Computed properties of HgCdZn2Te4 (P-4m2)

This crystal was built from MgCdZn2Te4 (P-4m2; itself made from CdTe by substitution) by replacing Mg by Hg.

Structure relaxed by r2SCAN in our DFT code. Also run on that structure: the hybrid HSE06 (VASP).

Computing times, on virtual CPUs of a shared AMD EPYC server
Method | k-points | One run
r2SCAN (our DFT code) | 5×5×2 | 47 s on 1 CPU
mBJ (VASP) | 5×5×2 | not given
mTASK (VASP) | 5×5×2 | not given
PBE0 (VASP) | 3×3×1 | not given
HSE06 (VASP) | 4×4×2 | not given
One run is the wall time to compute the 8-atom cell from scratch, at fixed geometry with those k-points, plus any analysis of its bands, orbitals and charges, which differs between methods. Semilocal runs correct the energies, forces and stresses of HSE06 (VASP) for a coarse k-mesh, and a single run's time leaves them out.

Spin-orbit coupling is left out of the properties listed below, though the crystal holds Hg and Te. For the thermal conductivity, force constants were fitted to randomly displaced supercells, with k-meshes of their own, for the phonons' Boltzmann equation with three-phonon, four-phonon and isotope scattering. The crystal is perfect, ordered and at its 0 K volume, and conduction and scattering by electrons are left out. With r2SCAN or PBEsol, half of about 90 measured crystals came within a fifth and nine in ten within a factor of 2, not counting the softest and most anharmonic, for which no value is given. Heat that tunnels between modes is added, by Wigner's formula. A random alloy can conduct several times less than an ordered one, and tens of times less if its masses differ widely. A learned potential lacks long-range dipole forces, and is typically 10 to 25% from DFT. The HSE06 k-mesh is coarse, which can put its gap about 0.05 eV off.

{"space_group": "P-4m2 (No. 115)", "abc_angstrom": [4.472, 4.472, 12.734], "angles": [90, 90, 90], "sites": [["Hg", "1c", 0.5, 0.5, 0.5], ["Zn", "2e", 0, 0, 0.25], ["Cd", "1b", 0.5, 0.5, 0], ["Te", "2g", 0, 0.5, 0.1352], ["Te", "2g", 0.5, 0, 0.3641]]}

Band gap (eV): r2SCAN gives 0.88, HSE06 gives 1.30
Formation energy (eV/atom): r2SCAN gives −0.458
Volume per atom (Å³): r2SCAN gives 31.83
Mean lattice thermal conductivity at 300 K (W/(m K)): r2SCAN gives 2.07

In r2SCAN the gap is direct; the valence edge is mainly Te p; the conduction edge is mainly Zn s and Te s. PBE0 typically makes a semiconductor's gap 0.5 eV too wide. The hybrid PBE0 in the program VASP disagrees on the band gap, giving 1.98 eV. Local-orbital LDA in the program GPAW disagrees on the band gap, giving 0.26 eV.

At 0 K, r2SCAN finds no imaginary vibration at the zone centre.